Crystal record: K2HfCl2Br4 (C2/m)

This crystal was derived from In2HfCl2Br4 (C2/m) by replacing In by Tl, then replacing Tl by K.

How was it computed?
Our DFT code relaxed the cell in r2SCAN, with our DFT code's soft PAW datasets, plane waves to 500 eV, Gaussian smearing of 0.02 eV. That geometry also served for the hybrid HSE06 (VASP). A copy was also relaxed with PBEsol (our DFT code) and the machine-learned potential SevenNet-l3i5.

Computing times, on virtual CPUs of a shared AMD EPYC server
Method | k-points | One run
r2SCAN (our DFT code) | 4×4×4 | 67 s on 1 CPU
PBEsol (our DFT code) | 4×4×4 | 40 s on 1 CPU
rSCAN (GPAW) | 4×4×4 | not given
HSE06 (VASP) | 2×2×2 | not given
DD-r2SCANH (VASP) | 2×2×2 | not given
HSE06+BSE (VASP) | 4×4×4 | not given
SevenNet-l3i5 | n/a | under 1 s on 1 CPU
One run is the wall time to compute the 9-atom cell from scratch, at fixed geometry with those k-points, plus any analysis of its bands, orbitals and charges, which differs between methods. One run of DD-r2SCANH (VASP) leaves out the run for its permittivity. The time of a method with +BSE in its name includes its semilocal bands and screening, but not the run whose gap it borrows.

The formation energy's elemental references include the Br2 molecule.

Where are the atoms?
Monoclinic, C2/m (No. 12), with a = 12.565 Å, b = 7.483 Å, c = 7.577 Å, β = 126.9°
Cl 4i (0.2377, 0, 0.304)
Br 8j (0.4629, 0.254, 0.204)
K 4i (0.2478, 0, 0.734)
Hf 2a (0, 0, 0)

K has 4 Br at 3.46 to 3.48 and 3 Cl at 3.18 to 3.77 Å; Hf has 4 Br at 2.62 and 2 Cl at 2.44 Å.

What does the calculation predict?
Band gap (eV): r2SCAN gives 3.68, HSE06 gives 4.42, PBEsol gives 3.18
Formation energy (eV/atom): r2SCAN gives −2.056, PBEsol gives −1.838, SevenNet-l3i5 gives −1.814
Volume per atom (Å³): r2SCAN gives 31.64, PBEsol gives 30.68, SevenNet-l3i5 gives 34.09
Mean electronic permittivity: r2SCAN gives 3.02, PBEsol gives 3.32
Highest TO phonon at Γ (cm⁻¹): r2SCAN gives 295, PBEsol gives 291, SevenNet-l3i5 gives 275

In r2SCAN the gap is direct; the valence edge is mainly Br p; the conduction edge is mainly Hf d. The hybrid DD-r2SCANH in the program VASP disagrees on the band gap, giving 6.01 eV. Excitons were added by the Bethe-Salpeter equation (HSE06+BSE, in VASP), on r2SCAN bands moved rigidly to the gap of HSE06. In tests, such excitons' binding energies lay 10 to 90% above those of published calculations. The ions are held still. In a polar crystal their screening weakens the real binding, at times severalfold if it is well under 1 eV. The equation's k-mesh and limited bands can put its refractive index 5% off, or 10% near the absorption edge. HSE06's gap is often 1 to 3 eV too narrow in a wide-gap crystal, and about 1 eV in a thin film, which puts the excitons too low by as much, and an index up to 15% too high. In HSE06+BSE, the lowest direct exciton's binding energy is 1.51 eV, the lowest bright exciton's energy is 3.08 eV and the mean refractive index at 589 nm is 1.98. The binding energy counts from the smallest direct gap, and that exciton is dark or weak.

What is known of its stability?
At 0 K, r2SCAN finds it unstable, with imaginary vibration at the zone centre (down to 28i cm⁻¹).